Monoclinic Ca2Cd3ZnO6 from first principles

Ca2Cd3ZnO6 was built from Mg5ZnO6 (P-4m2; itself made from MgO by substitution) by replacing 60% of the Mg by Cd in an ordered pattern, then replacing Mg by Ca.

PBEsol: plane-wave DFT, gave the structure
HSE06: hybrid DFT, relaxed for itself
MACE-MPA-0: machine-learned potential, relaxed for itself

Computing times, on virtual CPUs of a shared AMD EPYC server
Method | k-points | One run
PBEsol | 6×6×6 | 2.3 min on 1 CPU
r2SCAN | 6×6×6 | 2.2 min on 1 CPU
HSE06 | 6×6×6 | 2.7 min on 8 CPUs
MACE-MPA-0 | n/a | under 1 s on 1 CPU
One run is the wall time to compute the 12-atom cell from scratch, at fixed geometry with those k-points, plus any analysis of its bands, orbitals and charges, which differs between methods.

The crystal is monoclinic (C2). Its primitive cell in POSCAR format:
Ca2Cd3ZnO6
1.0
6.1454 -0.0541 -0.0273
-0.0541 6.1454 0.0273
-0.0265 0.0265 6.0799
O Cd Ca Zn
6 3 2 1
Direct
0.7341 0.5016 0.774
0.0003 0.0003 0
0.5016 0.7341 0.226
0.2634 0.5045 0.7719
0.9981 0.9981 0.5
0.5045 0.2634 0.2281
0.747 0.9988 0.243
0.9988 0.747 0.757
0.5008 0.5008 0.5
0.2552 0.9926 0.2481
0.9926 0.2552 0.7519
0.5037 0.5037 0

Ca has 4 O at 2.17 to 2.25 Å; Zn has 4 O at 1.98 to 2.02 Å; Cd has 4 O at 2.16 to 2.23 Å.

Property | PBEsol | HSE06 | MACE-MPA-0
Band gap (eV) | 1.21 | 2.55 | n/a
Formation energy (eV/atom) | −1.633 | −1.654 | −1.766
Volume per atom (Å³) | 19.13 | 19.41 | 20.14
Bulk modulus (GPa) | n/a | n/a | 73
Harmonic-mean electron mass (m_e) | n/a | 0.384 | n/a
Shear modulus (GPa) | n/a | n/a | 16

In PBEsol the gap is indirect; the valence edge is mainly O p.

At 0 K, PBEsol finds no imaginary vibration at the zone centre.